CoPtW2P4 (P-3m1)

CoPtW2P4 was modelled from CoNiW2P4 (P-3m1) by replacing Ni by Pt.

How was it computed?
Structure relaxed by r2SCAN in our DFT code. Relaxed separately: the hybrid HSE06 (our DFT code).

Computing times, on virtual CPUs of a shared AMD EPYC server
Method | k-points | One run
r2SCAN (our DFT code) | 12×12×3 | 51 s on 1 CPU
OFR2 (VASP) | 12×12×3 | not given
r2SCAN+rVV10 (our DFT code) | 12×12×3 | 34 s on 1 CPU
HSE06 (our DFT code) | 10×10×3 | 64 s on 4 CPUs
HISS+SOC (our DFT code) | 10×10×3 | 2.5 min on 16 CPUs
PBEsol+DMFT (w2dynamics) | 16×16×4 | not given
One run is the wall time to compute the 8-atom cell from scratch, at fixed geometry with those k-points, plus any analysis of its bands, orbitals and charges, which differs between methods. DMFT's k-points and times are for primitive cells, which can have fewer atoms, and one run covers its bands and all the iterations of its loop.

The properties listed below are for a state with no moment on Co. The formation energy's elemental references include orthorhombic P. The resistivity is only the part that phonons cause in a perfect, ordered crystal, by the Boltzmann equation with harmonic phonons and no thermal expansion. In tests, half of 74 compounds measured 1.1 to 2 times r2SCAN's value, or 1.2 to 2.1 times PBEsol's, in part from their defects. A quarter measured more, carbides often several times as much, and a few about a third less than was computed. Spin-orbit coupling is left out, and can matter with Pt or W: in tests with Ta, W, Re, Ir and Pt, leaving it out put the resistivity 4 to 36% low. The mean over directions is the inverse of the mean conductivity, and is near a polycrystal's value. HSE06 tends to make a metal's bands too wide and its moments too large, so a GGA is often nearer to measurement.

What does the calculation predict?
Property | r2SCAN | HSE06
Formation energy (eV/atom) | −0.436 | −0.449
Volume per atom (Å³) | 14.06 | 13.86
Resistivity from phonons at 300 K (mean over directions), in μΩ cm | 38.3 | n/a

It has no band gap in r2SCAN, and the states at the Fermi level are mainly W d, P p and Co d. It has none in HSE06 or HISS+SOC either. Dynamical mean-field theory (PBEsol+DMFT in w2dynamics; U = 7.3 eV and J = 0.88 eV on Co d; a static U of 2 eV on P p) describes the paramagnet at 600 K. Such results depend on U and J, and some true Mott insulators stay metals. The paramagnet is a Fermi liquid. It has a mass enhancement of 1.1 and no large unscreened d moment.

What is known of its stability?
At 0 K, r2SCAN finds no imaginary vibration in a supercell of 400 atoms, though the machine-learned potential SevenNet-0 finds it unstable, with imaginary vibration in a supercell of 32 atoms (down to 43i cm⁻¹).

Where are the atoms?
The crystal is trigonal (P-3m1). Its primitive cell in extended XYZ format, in Å:
8
Lattice="3.3615 0 0 -1.6808 2.9112 0 0 0 11.4939" pbc="T T T"
P 0 1.941 1.163
P 1.681 0.97 10.331
P 0 1.941 4.232
P 1.681 0.97 7.262
Co 0 0 0
Pt 0 0 5.747
W 0 0 2.726
W 0 0 8.768